Monoclinic Mg3Ho7Fe2 from first principles

The starting structure is that of Mg3Ho7Rh2 (Cm), with Rh replaced by Fe.

VASP relaxed the atoms and the lattice in PBE, with PBE PAW potentials (Mg, Fe_pv, Ho_3), a 520 eV cutoff, Gaussian smearing of 0.1 eV and 4×4×4 k-points along the computed cell's own vectors. The spins are collinear and spin–orbit coupling is left out, so no moment has an orbital part. An atom's moment is the part within a sphere round it, so the atoms' moments needn't add up to the cell's. In a test, a search of spin orders like the one below ended with antiparallel spins for three in four known antiferromagnets, and with parallel ones for seven in eight ferromagnets.

Computing times, on virtual CPUs of a shared Intel Xeon server
Method | k-points | Work | Runs | Total CPU time
PBE (VASP) | 4×4×4 | 1 cell of 24 atoms, relaxed | 5 | 26 h
A total includes any relaxation, mostly from another method's geometry, and further runs for band edges, spin states, other properties or references, whose cells and meshes can differ.

The 4f electrons of Ho are frozen in the core, as in Ho³⁺, so no computed moment includes theirs. By Hund's rules the free ion has 10 μB, from spin and orbit together, and a crystal's field can lower that. The PBE formation energy is against the pure elements, each relaxed by the same method, and has no fitted corrections. In a test on known compounds, such values lay typically 0.05 eV per atom from measured enthalpies, and over 0.18 in one case of ten. It doesn't show whether the crystal is stable against other compounds.

The crystal is monoclinic, Cm (No. 8), with a = 16.355 Å, b = 9.544 Å, c = 9.470 Å, β = 125.3°. These and the sites are of the conventional cell, and the computed one has 24 atoms.

Element | Site | Position | Spin moment in PBE, without the 4f electrons of Ho (μB)
Mg | 2a | 0.5801, 0, 0.7381 | 0.00
Mg | 4b | 0.4179, 0.1575, 0.4200 | 0.00
Mg | 2a | 0.5862, 0, 0.4266 | 0.00
Mg | 4b | 0.2496, 0.3180, 0.4289 | 0.00
Fe | 2a | 0.1247, 0, 0.4164 | 0.00
Fe | 4b | 0.3714, 0.2167, 0.8801 | 0.00
Fe | 2a | 0.1284, 0, 0.8488 | 0.01
Ho | 2a | 0.3396, 0, 0.0310 | 0.00
Ho | 4b | 0.1624, 0.1917, 0.6573 | 0.00
Ho | 2a | 0.3355, 0, 0.6452 | 0.00
Ho | 2a | 0.5508, 0, 0.0537 | 0.00
Ho | 4b | 0.2508, 0.3093, 0.0598 | 0.00
Ho | 2a | 0.9502, 0, 0.4482 | 0.00
Ho | 2a | 0.1828, 0, 0.1840 | 0.00
Ho | 4b | 0.0028, 0.1925, 0.1949 | 0.00
Ho | 2a | 0.8167, 0, 0.8136 | 0.00
Ho | 4b | 0.4976, 0.3076, 0.8062 | 0.00

Property | Method and value
Net spin moment of the 24-atom cell, without the 4f electrons of Ho | PBE gives 0.00 μB
Formation energy | PBE gives −0.036 eV/atom
Volume | PBE gives 25.14 Å³ per atom

In PBE the state given has no atom with a moment of 0.1 μB or more, and no gap or one of under 0.1 eV. Its spins started with sizes of 3 μB on Fe. The crystal was first relaxed from a start with parallel spins, and two other patterns of signs were then tried at that geometry. The first state is the one given. The nearest other had parallel spins, with a net moment of 0.12 μB for this cell, and lay within 1 meV per atom of Fe of it, above or below. So small a difference leaves the true order open. The relaxation kept the symmetry of the atoms and their starting spins. Any distortions of under 0.02 Å were then averaged out.